Relaxed structures: AgCd2InS4

In AgCd2InS4, one Cd atom in 8 (site 2 of 2) was replaced by Zn, Ga or Sb. All runs used one cell of 32 atoms, in which the atoms and the lattice relaxed.

Zn substituting for Cd (site 2 of 2) in AgCd2InS4 (Cm), 1 in 8, relaxed in r2SCAN:
32
Lattice="0 -8.2072 0 3.3053 -4.1036 -6.3443 11.8162 4.1036 6.3615" pbc="T T T"
S 3.58 -10.223 -4.901
S 3.58 -6.191 -4.901
Cd 5.752 -10.244 -3.632
Cd 5.752 -6.171 -3.632
In 1.821 -10.267 -3.236
In 1.821 -6.148 -3.236
S 1.776 -8.207 -1.778
S 9.316 -6.177 -1.839
S 9.316 -2.03 -1.839
S 1.935 -4.104 -1.733
S 5.208 -6.046 -1.179
S 12.831 -4.104 -1.17
S 5.208 -2.161 -1.179
S 12.869 -8.207 -1.138
Cd 4.075 -8.207 -0.579
Cd 11.581 -6.166 -0.552
Zn 4.081 -4.104 -0.621
Cd 11.581 -2.041 -0.552
Ag 7.434 -6.134 -0.011
Ag 7.434 -2.074 -0.011
Ag 15.063 0 0.098
S 7.89 -4.104 1.427
S 7.819 0 1.399
S 3.8 -4.104 1.811
S 11.373 -6.171 2.028
S 11.373 -2.036 2.028
S 3.794 0 1.979
Cd 9.959 0 2.725
Cd 10.025 -4.104 2.768
In 6.034 -4.104 2.986
In 6.052 0 3.063
Ag 11.772 0 6.294

Zn substituting for Cd (site 2 of 2) in AgCd2InS4 (Cm), 1 in 8, relaxed in PBEsol:
32
Lattice="0 -8.1451 0 3.2746 -4.0726 -6.265 11.7107 4.0726 6.2841" pbc="T T T"
Ag 3.233 -4.073 -6.178
S 3.551 -10.146 -4.871
S 3.551 -6.144 -4.871
Cd 5.691 -10.168 -3.584
Cd 5.691 -6.122 -3.584
In 1.797 -10.189 -3.201
In 1.797 -6.102 -3.201
S 9.219 -6.128 -1.778
S 9.219 -2.017 -1.778
S 1.745 -8.145 -1.732
S 1.909 -4.073 -1.69
S 12.78 -8.145 -1.112
S 5.183 -6.003 -1.146
S 12.749 -4.073 -1.144
S 5.183 -2.142 -1.146
Cd 4.036 -8.145 -0.582
Cd 11.486 -6.118 -0.564
Zn 4.043 -4.073 -0.608
Cd 11.486 -2.027 -0.564
Ag 7.379 -6.088 0.001
Ag 7.379 -2.057 0.001
S 7.814 -4.073 1.385
S 7.748 0 1.354
S 3.745 -4.073 1.794
S 11.252 -6.123 1.988
S 11.252 -2.022 1.988
S 3.741 0 1.951
Cd 9.927 -4.073 2.726
Cd 9.865 0 2.683
In 5.974 -4.073 2.96
In 5.992 0 3.029
Ag 11.69 0 6.223

Ga substituting for Cd (site 2 of 2) in AgCd2InS4 (Cm), 1 in 8, relaxed in r2SCAN:
32
Lattice="0 -8.3171 0 3.3019 -4.1586 -6.3293 11.8085 4.1586 6.3488" pbc="T T T"
S 3.558 -10.375 -4.904
S 3.558 -6.259 -4.904
Cd 5.737 -10.412 -3.68
Cd 5.737 -6.223 -3.68
In 1.81 -10.385 -3.204
In 1.81 -6.249 -3.204
S 1.779 -8.317 -1.755
S 9.306 -6.255 -1.827
S 9.306 -2.062 -1.827
S 1.969 -4.159 -1.686
S 12.83 -8.317 -1.151
S 5.204 -6.093 -1.172
S 12.828 -4.159 -1.184
S 5.204 -2.224 -1.172
Cd 4.051 -8.317 -0.569
Cd 11.585 -6.238 -0.554
Ga 4.08 -4.159 -0.608
Cd 11.585 -2.079 -0.554
Ag 7.468 -6.21 0.014
Ag 15.04 -4.159 0
Ag 7.468 -2.107 0.014
Ag 15.013 0 0.099
S 7.885 -4.159 1.403
S 7.788 0 1.365
S 3.789 -4.159 1.766
S 11.356 -6.257 2.027
S 11.356 -2.06 2.027
S 3.801 0 1.974
Cd 10.032 -4.159 2.74
Cd 9.944 0 2.682
In 6.077 -4.159 3.032
In 6.076 0 3.103

Ga substituting for Cd (site 2 of 2) in AgCd2InS4 (Cm), 1 in 8, relaxed in PBEsol:
32
Lattice="0 -8.2482 0 3.2703 -4.1241 -6.2554 11.6977 4.1241 6.2759" pbc="T T T"
S 3.534 -10.29 -4.887
S 3.534 -6.206 -4.887
Cd 5.678 -10.326 -3.634
Cd 5.678 -6.17 -3.634
In 1.794 -10.299 -3.182
In 1.794 -6.198 -3.182
S 9.199 -6.201 -1.765
S 9.199 -2.047 -1.765
S 1.739 -8.248 -1.718
S 1.923 -4.124 -1.657
S 12.735 -4.124 -1.156
S 12.732 -8.248 -1.126
S 5.178 -6.06 -1.146
S 5.178 -2.188 -1.146
Cd 4 -8.248 -0.568
Cd 11.478 -6.185 -0.563
Ga 4.043 -4.124 -0.596
Cd 11.478 -2.063 -0.563
Ag 7.394 -6.158 0.031
Ag 14.923 -4.124 0
Ag 7.394 -2.09 0.031
Ag 14.888 0 0.1
S 7.722 0 1.322
S 7.811 -4.124 1.363
S 3.739 -4.124 1.77
S 11.233 -6.204 1.99
S 11.233 -2.045 1.99
S 3.753 0 1.951
Cd 9.849 0 2.65
Cd 9.934 -4.124 2.705
In 6.026 -4.124 3.013
In 6.024 0 3.073

Sb substituting for Cd (site 2 of 2) in AgCd2InS4 (Cm), 1 in 8, relaxed in r2SCAN:
32
Lattice="0 -8.2203 0 3.1537 -4.1102 -6.4575 11.8342 4.1102 6.7666" pbc="T T T"
S 3.667 -10.236 -5.135
S 3.667 -6.204 -5.135
S 6.957 -8.22 -3.829
In 1.764 -10.198 -3.603
In 1.764 -6.243 -3.603
Cd 5.585 -10.356 -3.474
Cd 5.585 -6.085 -3.474
In 9.247 -8.22 -2.874
S 1.754 -4.11 -2.248
S 1.818 -8.22 -2.022
S 9.22 -6.091 -1.526
S 9.22 -2.129 -1.526
S 5.048 -5.969 -0.987
S 5.048 -2.251 -0.987
Cd 3.944 -8.22 -0.476
Cd 11.567 -6.132 -0.445
Cd 11.567 -2.089 -0.445
Sb 3.382 -4.11 -0.176
Ag 0.044 -8.22 -0.052
Ag 7.266 -6.082 0.263
Ag 7.266 -2.139 0.263
S 7.77 0 1.585
S 7.743 -4.11 1.795
S 11.318 -6.13 2.12
S 11.318 -2.09 2.12
S 3.837 0 2.146
Cd 9.976 0 2.842
Cd 9.97 -4.11 2.972
In 6.074 0 3.34
S 9.715 0 5.337
S 9.677 -4.11 5.454
Ag 11.91 0 6.572

Sb substituting for Cd (site 2 of 2) in AgCd2InS4 (Cm), 1 in 8, relaxed in PBEsol:
32
Lattice="0 -8.1736 0 3.1102 -4.0868 -6.3625 11.7037 4.0868 6.6831" pbc="T T T"
S 3.647 -10.18 -5.115
S 3.647 -6.167 -5.115
S 6.837 -8.174 -3.755
Cd 5.491 -10.305 -3.395
Cd 5.491 -6.043 -3.395
In 9.134 -8.174 -2.818
S 1.729 -4.087 -2.235
S 1.787 -8.174 -1.986
S 9.091 -6.056 -1.466
S 9.091 -2.118 -1.466
S 5.01 -5.951 -0.926
S 5.01 -2.222 -0.926
Cd 3.884 -8.174 -0.467
Cd 11.433 -6.095 -0.444
Cd 11.433 -2.078 -0.444
Ag 0.141 -4.087 -0.212
Ag 0.068 -8.174 -0.059
Sb 3.325 -4.087 -0.137
Ag 7.195 -6.059 0.285
Ag 7.195 -2.115 0.285
S 7.686 0 1.544
S 7.652 -4.087 1.741
S 11.16 -6.095 2.091
S 11.16 -2.078 2.091
S 3.761 0 2.126
Cd 9.862 0 2.821
Cd 9.849 -4.087 2.939
In 13.445 -6.047 3.102
In 13.445 -2.127 3.102
In 5.996 0 3.302
S 9.643 0 5.301
S 9.59 -4.087 5.405
